Orthorhombic BaFe7O9 from first principles

The starting structure is that of BaNb7O9 (P4/mmm), with Nb replaced by Fe.

Method
VASP relaxed the atoms and the lattice in PBE+U, with PBE PAW potentials (O, Fe_pv, Ba_sv_GW), a 520 eV cutoff, Gaussian smearing of 0.05 eV, U = 5.3 eV on Fe d and 6×6×2 k-points along the computed cell's own vectors. r2SCAN was run once at that geometry, with no U, from the same starting spins. The spins are collinear and spin–orbit coupling is left out, so no moment has an orbital part. An atom's moment is the part within a sphere round it, so the atoms' moments needn't add up to the cell's. In a test, such moments on V to Ni lay typically 0.2 to 0.4 μB from measured ordered moments. In a test, a search of spin orders like the one below ended with antiparallel spins for three in four known antiferromagnets, and with parallel ones for seven in eight ferromagnets.

Computing times, on virtual CPUs of a shared Intel Xeon server
Method | k-points | Work | Runs | Total CPU time
PBE+U (VASP) | 6×6×2 | 1 cell of 17 atoms, relaxed | 9 | 4.9 h
r2SCAN (VASP) | 6×6×2 | 1 cell of 17 atoms, fixed geometry | 1 | 85 min
A total includes any relaxation, mostly from another method's geometry, and further runs for band edges, spin states, other properties or references, whose cells and meshes can differ.

The relaxed crystal lies within 0.1 Å of the higher symmetry P4/mmm. In a test of crystals so near a higher symmetry, about one in twenty had stopped over 1 meV per atom short of its minimum. In a metal, r2SCAN tends to overstate moments. The PBE+U formation energy is against the pure elements, each relaxed by the same method but with no U on Fe. It includes the fitted corrections of Wang et al. (2021) that the Materials Project uses: −0.687 eV for each O and −2.256 eV for each Fe. In a test on known compounds, such values lay typically 0.05 eV per atom from measured enthalpies, and over 0.18 in one case of ten. It doesn't show whether the crystal is stable against other compounds.

Results
Net spin moment of the 17-atom cell: PBE+U gives 3.88 μB, r2SCAN gives 3.84 μB
Formation energy: PBE+U gives −1.468 eV/atom
Volume: PBE+U gives 12.12 Å³ per atom

In PBE+U the state given has antiparallel spins that don't cancel, and no gap or one of under 0.1 eV. Its spins started with sizes of 5 μB on Fe. The crystal was first relaxed from a start with parallel spins, and two other patterns of signs were then tried at that geometry. The lower lay 160 meV per atom of Fe below the first state, so it was relaxed in its turn and is the one given. The first had parallel spins, with a net moment of 29.39 μB for this cell. An order that wasn't tried may lie lower. The relaxation kept the symmetry of the atoms and their starting spins. Any distortions of under 0.02 Å were then averaged out. The crystal started in the space group P4/mmm and ended in Pmm2. That change may belong to this one state at 0 K, and need not be seen in a sample.

Structure
The crystal is orthorhombic, Pmm2 (No. 25), with a = 4.053 Å, b = 4.077 Å, c = 12.473 Å. These and the sites are of the conventional cell, and the computed one has 17 atoms.

Element | Site | Position | Spin moment in PBE+U (μB) | Spin moment in r2SCAN (μB)
O | 1b | 0, 1/2, 0.4999 | 0.06 | 0.12
O | 1c | 1/2, 0, 1/2 | 0.06 | 0.10
O | 1a | 0, 0, 0.3348 | 0.00 | 0.02
O | 1a | 0, 0, 0.6652 | −0.01 | 0.01
O | 1b | 0, 1/2, 0.1731 | 0.12 | 0.12
O | 1c | 1/2, 0, 0.1696 | 0.24 | 0.32
O | 1b | 0, 1/2, 0.8287 | −0.12 | −0.10
O | 1c | 1/2, 0, 0.8289 | −0.24 | −0.32
O | 1d | 1/2, 1/2, 0 | 0.00 | 0.00
Fe | 1d | 1/2, 1/2, 0.5000 | 3.67 | 3.45
Fe | 1c | 1/2, 0, 0.3318 | 3.74 | 3.63
Fe | 1b | 0, 1/2, 0.3340 | −3.70 | −3.49
Fe | 1c | 1/2, 0, 0.6659 | −3.75 | −3.58
Fe | 1b | 0, 1/2, 0.6685 | 3.70 | 3.57
Fe | 1d | 1/2, 1/2, 0.1509 | 4.20 | 3.93
Fe | 1d | 1/2, 1/2, 0.8489 | −4.20 | −3.92
Ba | 1a | 0, 0, 0.9999 | 0.00 | 0.00